Relaxed structures: Sn2WMoSe8

Shear strain was applied to Sn2WMoSe8 between [0001] and [1-100]. The strain is the decrease of the right angle between them, in hundredths of a radian. Only the atoms relaxed in the strained cells.

Sn2WMoSe8 (P3m1), relaxed in rev-vdW-DF2 (VASP):
{"group": "P3m1", "cell": {"a": 3.526, "c": 25.405}, "sites": [["Mo", "1a", 0, 0, 0.8749], ["Se", "1a", 0, 0, 0.0606], ["Se", "1a", 0, 0, 0.1874], ["Se", "1a", 0, 0, 0.5501], ["Se", "1a", 0, 0, 0.6933], ["Se", "1b", "1/3", "2/3", 0.3078], ["Se", "1b", "1/3", "2/3", 0.4511], ["Se", "1b", "1/3", "2/3", 0.8116], ["Se", "1b", "1/3", "2/3", 0.9381], ["Sn", "1a", 0, 0, 0.3785], ["Sn", "1b", "1/3", "2/3", 0.6226], ["W", "1b", "1/3", "2/3", 0.1239]]}

Sn2WMoSe8 (P3m1), +2.25% shear strain between [0001] and [1-100], relaxed in rev-vdW-DF2 (VASP):
{"group": "Cm", "cell": {"a": 6.107, "b": 3.526, "c": 25.407, "beta": 91.29}, "sites": [["Mo", "2a", 0.332, 0, 0.8749], ["Se", "2a", 0.0008, 0, 0.4511], ["Se", "2a", 0.0044, 0, 0.9381], ["Se", "2a", 0.3298, 0, 0.0606], ["Se", "2a", 0.3313, 0, 0.5501], ["Se", "2a", 0.3355, 0, 0.6933], ["Se", "2a", 0.3411, 0, 0.1875], ["Se", "2a", 0.4932, 0.5, 0.8116], ["Se", "2a", 0.4972, 0.5, 0.3078], ["Sn", "2a", 0.3325, 0, 0.3785], ["Sn", "2a", 0.4999, 0.5, 0.6226], ["W", "2a", 0.0022, 0, 0.124]]}

Sn2WMoSe8 (P3m1), +4.5% shear strain between [0001] and [1-100], relaxed in rev-vdW-DF2 (VASP):
{"group": "Cm", "cell": {"a": 6.108, "b": 3.526, "c": 25.412, "beta": 92.58}, "sites": [["Mo", "2a", 0.3262, 0, 0.8749], ["Se", "2a", 0.0022, 0, 0.451], ["Se", "2a", 0.0042, 0, 0.938], ["Se", "2a", 0.3304, 0, 0.0606], ["Se", "2a", 0.3306, 0, 0.5501], ["Se", "2a", 0.3377, 0, 0.6934], ["Se", "2a", 0.353, 0, 0.1875], ["Se", "2a", 0.4817, 0.5, 0.8116], ["Se", "2a", 0.4937, 0.5, 0.3077], ["Sn", "2a", 0, 0, 0.6227], ["Sn", "2a", 0.3318, 0, 0.3785], ["W", "2a", 0.0085, 0, 0.124]]}

Sn2WMoSe8 (P3m1), +6.75% shear strain between [0001] and [1-100], relaxed in rev-vdW-DF2 (VASP):
{"group": "Cm", "cell": {"a": 6.11, "b": 3.526, "c": 25.42, "beta": 93.87}, "sites": [["Mo", "2a", 0.3155, 0, 0.8753], ["Se", "2a", 0.0014, 0, 0.4512], ["Se", "2a", 0.3314, 0, 0.55], ["Se", "2a", 0.3349, 0, 0.0602], ["Se", "2a", 0.3451, 0, 0.6933], ["Se", "2a", 0.3692, 0, 0.1871], ["Se", "2a", 0.4653, 0.5, 0.8119], ["Se", "2a", 0.4867, 0.5, 0.3078], ["Se", "2a", 0.4994, 0.5, 0.9385], ["Sn", "2a", 0.0034, 0, 0.6226], ["Sn", "2a", 0.3287, 0, 0.3785], ["W", "2a", 0.0189, 0, 0.1236]]}
